Relaxed structures: Sc2PdZn

In Sc2PdZn, a fraction x of the Pd atoms was replaced by Ni. Every composition used one cell of 12 atoms with 3 of these sites, and the atoms and the lattice relaxed.

Sc2PdZn (P4/mmm), relaxed in PBEsol (our DFT code):
{"group": "P4/mmm", "cell": {"a": 3.297, "c": 6.507}, "sites": [["Pd", "1c", 0.5, 0.5, 0], ["Sc", "2g", 0, 0, 0.2466], ["Zn", "1d", 0.5, 0.5, 0.5]]}

Sc2PdZn (started in P4/mmm), relaxed in BEEF-vdW (VASP):
{"group": "Cmmm", "cell": {"a": 4.748, "b": 4.749, "c": 6.627}, "sites": [["Pd", "2b", 0, 0.5, 0], ["Sc", "4k", 0, 0, 0.2472], ["Zn", "2c", 0, 0.5, 0.5]]}

Sc2PdZn (started in P4/mmm), relaxed in HSE06 (our DFT code):
{"group": "Cmmm", "cell": {"a": 4.708, "b": 4.709, "c": 6.645}, "sites": [["Pd", "2b", 0, 0.5, 0], ["Sc", "4k", 0, 0, 0.2444], ["Zn", "2c", 0, 0.5, 0.5]]}

Sc2PdZn (started in P4/mmm), relaxed in HSEsol (our DFT code):
{"group": "Cmmm", "cell": {"a": 4.659, "b": 4.661, "c": 6.569}, "sites": [["Pd", "2b", 0, 0.5, 0], ["Sc", "4k", 0, 0, 0.245], ["Zn", "2c", 0, 0.5, 0.5]]}

Sc6NiPd2Zn3 (Cmmm), relaxed in BEEF-vdW (VASP):
{"group": "Cmmm", "cell": {"a": 4.705, "b": 14.112, "c": 6.612}, "sites": [["Ni", "2b", 0, 0.5, 0], ["Pd", "4i", 0, 0.1676, 0], ["Sc", "4k", 0, 0, 0.2413], ["Sc", "8n", 0, 0.337, 0.2435], ["Zn", "2c", 0, 0.5, 0.5], ["Zn", "4j", 0, 0.1685, 0.5]]}

Sc6NiPd2Zn3 (Cmmm), relaxed in HSE06 (our DFT code):
{"group": "Cmmm", "cell": {"a": 4.664, "b": 13.984, "c": 6.65}, "sites": [["Ni", "2b", 0, 0.5, 0], ["Pd", "4i", 0, 0.1676, 0], ["Sc", "4k", 0, 0, 0.2381], ["Sc", "8n", 0, 0.3366, 0.2404], ["Zn", "2c", 0, 0.5, 0.5], ["Zn", "4j", 0, 0.1681, 0.5]]}

Sc6NiPd2Zn3 (Cmmm), relaxed in HSEsol (our DFT code):
{"group": "Cmmm", "cell": {"a": 4.617, "b": 13.847, "c": 6.568}, "sites": [["Ni", "2b", 0, 0.5, 0], ["Pd", "4i", 0, 0.1679, 0], ["Sc", "4k", 0, 0, 0.2389], ["Sc", "8n", 0, 0.3368, 0.2411], ["Zn", "2c", 0, 0.5, 0.5], ["Zn", "4j", 0, 0.1682, 0.5]]}

Sc6Ni2PdZn3 (Cmmm), relaxed in BEEF-vdW (VASP):
{"group": "Cmmm", "cell": {"a": 4.651, "b": 13.947, "c": 6.624}, "sites": [["Ni", "4i", 0, 0.1661, 0], ["Pd", "2b", 0, 0.5, 0], ["Sc", "4k", 0, 0, 0.2399], ["Sc", "8n", 0, 0.3296, 0.2362], ["Zn", "2c", 0, 0.5, 0.5], ["Zn", "4j", 0, 0.1651, 0.5]]}

Sc2NiZn (P4/mmm), relaxed in PBEsol (our DFT code):
{"group": "P4/mmm", "cell": {"a": 3.187, "c": 6.533}, "sites": [["Ni", "1c", 0.5, 0.5, 0], ["Sc", "2g", 0, 0, 0.2321], ["Zn", "1d", 0.5, 0.5, 0.5]]}

Sc2NiZn (started in P4/mmm), relaxed in BEEF-vdW (VASP):
{"group": "Cmmm", "cell": {"a": 4.582, "b": 4.582, "c": 6.657}, "sites": [["Ni", "2b", 0, 0.5, 0], ["Sc", "4k", 0, 0, 0.2315], ["Zn", "2c", 0, 0.5, 0.5]]}

Sc2NiZn (started in P4/mmm), relaxed in r2SCAN (our DFT code):
{"group": "Cmmm", "cell": {"a": 4.545, "b": 4.547, "c": 6.587}, "sites": [["Ni", "2b", 0, 0.5, 0], ["Sc", "4k", 0, 0, 0.2322], ["Zn", "2c", 0, 0.5, 0.5]]}

Sc2NiZn (started in P4/mmm), relaxed in HSE06 (our DFT code):
{"group": "Cmmm", "cell": {"a": 4.562, "b": 4.565, "c": 6.639}, "sites": [["Ni", "2b", 0, 0.5, 0], ["Sc", "4k", 0, 0, 0.2302], ["Zn", "2c", 0, 0.5, 0.5]]}
